Crystal record: Sn2SeO5 (P-421c)

This crystal was built from Sn2SO5 (P-421c) by replacing S by Se.

The geometry is from HSE06 (our DFT code, 420 eV cutoff) under symmetry constraints. Single-point runs followed with MS-B86bl (VASP). Values from r2SCAN (our DFT code) and the machine-learned potential SevenNet-0 follow a separate relaxation.

Computing times, on virtual CPUs of a shared AMD EPYC server
Method | k-points | One run
HSE06 (our DFT code) | 2×2×3 | 2.2 min on 12 CPUs
r2SCAN (our DFT code) | 2×2×3 | 91 s on 6 CPUs
MS-B86bl (VASP) | 2×2×3 | not given
LAK (VASP) | 2×2×3 | not given
HISS (our DFT code) | 1×1×1 | 34 s on 6 CPUs
SevenNet-0 | n/a | under 1 s on 1 CPU
One run is the wall time to compute the 64-atom cell from scratch, at fixed geometry with those k-points, plus any analysis of its bands, orbitals and charges, which differs between methods.

MS-B86bl is a meta-GGA “made simple”, meant for molecules on metals. MS-B86bl typically makes a semiconductor's gap 0.8 eV too narrow.

Band gap (eV): HSE06 gives 4.07, r2SCAN gives 3.14, MS-B86bl gives 3.19
Formation energy (eV/atom): HSE06 gives −0.955, r2SCAN gives −1.052, SevenNet-0 gives −1.053
Volume per atom (Å³): HSE06 gives 18.84, r2SCAN gives 17.91, SevenNet-0 gives 19.06
Bulk modulus (GPa): SevenNet-0 gives 15
Harmonic-mean electron mass (m_e): r2SCAN gives 1.465, MS-B86bl gives 1.513
Harmonic-mean hole mass (m_e): r2SCAN gives 1.82
Shear modulus (GPa): SevenNet-0 gives 9
Debye temperature from elasticity (K): SevenNet-0 gives 181
Highest TO phonon at Γ (cm⁻¹): SevenNet-0 gives 788

In HSE06 the gap is direct.

At 0 K, PBEsol in our DFT code finds no imaginary vibration at the zone centre.

Tetragonal, P-421c (No. 114), with a = 11.419 Å, c = 9.246 Å
O 8e (0.3123, 0.3360, 0.161), 8e (0.1672, 0.0988, 0.392), 8e (0.6522, 0.1676, 0.064), 8e (0.1476, 0.7180, 0.004), 8e (0.8750, 0.0188, 0.107)
Se 8e (0.2091, 0.2092, 0.492)
Sn 8e (0.7175, 0.0164, 0.233), 8e (0.0015, 0.8418, 0.128)

Sn has 5 O at 2.14 to 2.89 Å; Se has 4 O at 1.63 to 1.66 Å.